Relaxed structures: Cu3AsS4

In Cu3AsS4, one S atom in 16 (site 2 of 3) was replaced by N, P or Sb. All runs used one cell of 32 atoms, in which the atoms and the lattice relaxed.

Cu3AsS4 (Pmn21), relaxed in HSE06:
{"group": "Pmn2_1", "cell": {"a": 7.428, "b": 6.456, "c": 6.161}, "sites": [["As", "2a", 0, 0.828, 0.4992], ["Cu", "2a", 0, 0.1537, 0], ["Cu", "4b", 0.2482, 0.3265, 0.5068], ["S", "2a", 0, 0.1481, 0.3759], ["S", "2a", 0, 0.8226, 0.8577], ["S", "4b", 0.2432, 0.6654, 0.3803]]}

N substituting for S (site 2 of 3) in Cu3AsS4 (Pmn21), 1 in 16, relaxed in r2SCAN:
32
Lattice="0 6.3514 6.0581 0 -6.3465 6.053 7.3033 0.0025 6.0556" pbc="T T T"
As 0 1.077 2.768
S 0 -0.982 3.727
S 1.796 2.124 3.727
Cu 0 -1.007 5.993
Cu 1.844 2.101 5.989
Cu 1.538 -4.416 6.144
As 3.627 -1.087 6.054
Cu 0 5.648 6.159
S 1.79 -2.192 6.798
S 5.495 -2.095 6.779
S 3.7 1.034 6.794
S 0 1.106 6.829
S 1.808 4.254 6.782
N 0 -5.265 7.049
Cu 1.791 -2.073 9.048
Cu 5.479 -2.116 9.038
Cu 1.825 4.233 9.04
Cu 3.675 -5.307 9.053
Cu 3.629 1.042 9.056
As 0 1.08 9.073
Cu 5.512 4.276 9.051
S 5.508 2.127 9.782
S 5.51 -4.222 9.905
S 3.649 -1.092 9.868
S 0 -0.976 9.93
S 1.793 2.127 9.908
S 3.654 5.257 9.87
Cu 5.46 2.103 12.045
As 3.676 -1.084 12.11
Cu 5.765 -4.414 12.2
S 3.603 1.036 12.85
S 5.514 -2.189 12.854

N substituting for S (site 2 of 3) in Cu3AsS4 (Pmn21), 1 in 16, relaxed in PBEsol:
32
Lattice="0 6.3002 6.0135 0 -6.2945 6.0075 7.2534 0.0029 6.0105" pbc="T T T"
As 0 1.066 2.752
S 0 -1.003 3.71
S 1.805 2.117 3.71
As 3.598 -1.073 6.013
Cu 0 -1.007 5.953
Cu 1.834 2.09 5.95
Cu 1.533 -4.386 6.094
Cu 0 5.593 6.113
S 5.485 -2.082 6.734
S 0 1.093 6.741
S 1.769 4.215 6.737
S 1.751 -2.197 6.756
S 3.679 1.064 6.75
N 0 -5.227 6.97
Cu 3.654 -5.258 8.986
Cu 1.777 -2.053 8.982
Cu 5.439 -2.101 8.97
Cu 3.599 1.039 8.989
As 0 1.068 8.999
Cu 1.815 4.196 8.973
Cu 5.476 4.244 8.985
S 5.448 2.12 9.72
S 5.455 -4.177 9.844
S 3.623 -1.076 9.765
S 1.798 2.12 9.847
S 3.63 5.222 9.768
S 0 -0.994 9.869
As 3.656 -1.07 12.023
Cu 5.42 2.093 11.961
Cu 5.721 -4.383 12.105
S 5.502 -2.194 12.766
S 3.574 1.067 12.761

N substituting for S (site 2 of 3) in Cu3AsS4 (Pmn21), 1 in 16, relaxed in HSE06:
32
Lattice="0 6.4058 6.0837 0 -6.3957 6.0731 7.3541 0.0051 6.0784" pbc="T T T"
As 0 1.097 2.794
S 0 -0.935 3.729
S 1.772 2.13 3.715
Cu 0 -0.98 6.022
Cu 1.856 2.106 6.004
As 3.658 -1.103 6.079
Cu 1.546 -4.481 6.164
Cu 0 5.75 6.19
S 1.854 -2.173 6.798
S 5.493 -2.103 6.784
S 3.718 0.986 6.804
S 1.861 4.298 6.789
S 0 1.138 6.917
N 0 -5.279 7.117
Cu 3.695 -5.371 9.092
Cu 1.8 -2.079 9.082
Cu 5.529 -2.118 9.072
Cu 3.659 1.03 9.097
As 0 1.104 9.127
Cu 1.825 4.283 9.077
Cu 5.554 4.321 9.087
S 5.582 2.135 9.793
S 5.578 -4.264 9.922
S 1.776 2.137 9.927
S 3.679 -1.116 9.951
S 0 -0.932 9.951
S 3.675 5.284 9.956
Cu 5.498 2.111 12.082
Cu 5.808 -4.476 12.242
As 3.696 -1.098 12.157
S 5.5 -2.168 12.876
S 3.636 0.991 12.882

P substituting for S (site 2 of 3) in Cu3AsS4 (Pmn21), 1 in 16, relaxed in r2SCAN:
32
Lattice="0 6.4067 6.1409 0 -6.4035 6.1375 7.3634 0.0016 6.1392" pbc="T T T"
As 0 1.088 2.973
S 0 -0.987 3.868
S 1.816 2.149 3.854
Cu 1.839 -4.304 6.106
As 3.68 -1.076 6.14
Cu 0 -1.02 6.141
Cu 1.836 2.103 6.116
Cu 0 5.399 6.142
P 0 -5.29 6.846
S 1.847 -2.181 6.898
S 5.518 -2.155 6.908
S 3.681 1.037 6.931
S 1.845 4.25 6.91
S 0 1.101 6.976
Cu 3.663 -5.373 9.202
Cu 1.844 -2.126 9.168
Cu 5.542 -2.087 9.178
Cu 3.701 1.032 9.203
As 0 1.082 9.231
Cu 1.822 4.318 9.18
Cu 5.52 4.279 9.169
S 5.514 -4.235 9.956
S 3.677 -1.105 10.024
S 0 -1.035 9.972
S 1.85 2.17 9.958
S 5.548 2.15 9.993
S 3.686 5.301 10.025
Cu 5.524 -4.302 12.245
As 3.684 -1.074 12.279
Cu 5.527 2.105 12.256
S 5.517 -2.179 13.037
S 3.682 1.038 13.07

P substituting for S (site 2 of 3) in Cu3AsS4 (Pmn21), 1 in 16, relaxed in PBEsol:
32
Lattice="0 6.3554 6.0962 0 -6.351 6.0916 7.3133 0.0022 6.0939" pbc="T T T"
As 0 1.077 2.948
S 0 -1.006 3.85
S 1.822 2.142 3.834
Cu 1.842 -4.271 6.049
As 3.65 -1.06 6.1
Cu 0 -1.019 6.101
Cu 1.821 2.092 6.073
Cu 0 5.336 6.086
P 0 -5.248 6.766
S 1.804 -2.183 6.854
S 5.505 -2.144 6.868
S 0 1.086 6.896
S 3.652 1.067 6.894
S 1.809 4.209 6.871
Cu 3.637 -5.328 9.139
Cu 1.83 -2.108 9.099
Cu 5.504 -2.067 9.113
Cu 3.677 1.025 9.141
Cu 5.484 4.246 9.101
Cu 1.809 4.286 9.115
As 0 1.072 9.164
S 5.45 -4.186 9.889
S 0 -1.059 9.908
S 3.651 -1.093 9.921
S 5.491 2.144 9.928
S 1.863 2.167 9.891
S 3.662 5.261 9.923
Cu 5.472 -4.268 12.142
As 3.664 -1.057 12.194
Cu 5.492 2.094 12.167
S 5.509 -2.181 12.948
S 3.661 1.069 12.988

Sb substituting for S (site 2 of 3) in Cu3AsS4 (Pmn21), 1 in 16, relaxed in r2SCAN:
32
Lattice="0 6.466 6.2092 0 -6.469 6.2124 7.3947 -0.0015 6.2108" pbc="T T T"
As 0 1.096 3.184
S 0 -1.007 3.987
S 1.835 2.173 3.975
Cu 2.106 -4.24 6.018
Cu 0 5.23 6.107
As 3.699 -1.071 6.218
Cu 1.859 2.121 6.249
Cu 0 -1.054 6.269
Sb 0 -5.29 6.809
S 1.872 -2.222 6.975
S 5.538 -2.182 7.007
S 1.856 4.285 7.006
S 3.698 1.048 7.06
S 0 1.09 7.068
Cu 1.872 -2.193 9.264
Cu 5.571 -2.067 9.29
Cu 3.745 1.023 9.35
As 0 1.066 9.322
Cu 5.523 4.274 9.262
Cu 1.823 4.4 9.289
Cu 3.649 -5.444 9.351
S 5.512 -4.251 9.985
S 0 -1.088 10.017
S 1.883 2.216 9.984
S 3.681 -1.125 10.149
S 3.714 5.343 10.148
S 5.56 2.172 10.186
Cu 5.289 -4.241 12.229
As 3.696 -1.072 12.429
Cu 5.536 2.12 12.46
S 5.523 -2.224 13.186
S 3.696 1.047 13.271

Sb substituting for S (site 2 of 3) in Cu3AsS4 (Pmn21), 1 in 16, relaxed in PBEsol:
32
Lattice="0 6.401 6.168 0 -6.4092 6.1766 7.3551 -0.0041 6.1723" pbc="T T T"
As 0 1.079 3.171
S 0 -1.038 3.968
S 1.848 2.158 3.959
Cu 2.117 -4.207 5.973
Cu 0 5.144 6.043
Cu 0 -1.051 6.227
As 3.661 -1.064 6.181
Cu 1.84 2.113 6.212
Sb 0 -5.241 6.736
S 1.809 -2.236 6.948
S 5.534 -2.156 6.984
S 0 1.071 6.987
S 3.665 1.072 7.035
S 1.821 4.249 6.979
Cu 1.855 -2.181 9.206
Cu 5.536 -2.04 9.24
Cu 5.5 4.225 9.202
Cu 1.82 4.365 9.236
Cu 3.625 -5.393 9.299
Cu 3.73 1.012 9.295
As 0 1.055 9.269
S 5.44 -4.192 9.933
S 1.915 2.214 9.929
S 0 -1.124 9.963
S 3.65 -1.117 10.049
S 3.705 5.288 10.044
S 5.507 2.154 10.131
Cu 5.238 -4.211 12.145
As 3.694 -1.068 12.353
Cu 5.515 2.109 12.384
S 5.546 -2.24 13.12
S 3.69 1.068 13.208

Sb substituting for S (site 2 of 3) in Cu3AsS4 (Pmn21), 1 in 16, relaxed in HSE06:
32
Lattice="0 6.5179 6.2451 0 -6.5279 6.2555 7.406 -0.005 6.2503" pbc="T T T"
As 0 1.122 3.21
S 0 -0.951 4.009
S 1.804 2.174 3.995
Cu 2.15 -4.265 6.012
Cu 0 5.398 6.184
As 3.729 -1.118 6.264
Cu 0 -1.042 6.314
Cu 1.913 2.103 6.3
Sb 0 -5.243 6.9
S 1.939 -2.213 7.003
S 5.516 -2.201 7.017
S 1.89 4.322 7.012
S 3.762 0.944 7.09
S 0 1.117 7.153
Cu 1.869 -2.217 9.33
Cu 5.601 -2.07 9.334
Cu 5.537 4.306 9.325
Cu 1.805 4.453 9.328
Cu 3.642 -5.539 9.435
Cu 3.764 0.984 9.43
As 0 1.07 9.363
S 5.58 -4.326 10.008
S 1.826 2.197 10.002
S 0 -1.016 10.074
S 5.602 2.169 10.245
S 3.689 -1.165 10.292
S 3.717 5.358 10.287
Cu 5.256 -4.27 12.262
As 3.677 -1.123 12.514
Cu 5.493 2.098 12.55
S 5.467 -2.218 13.254
S 3.644 0.939 13.34
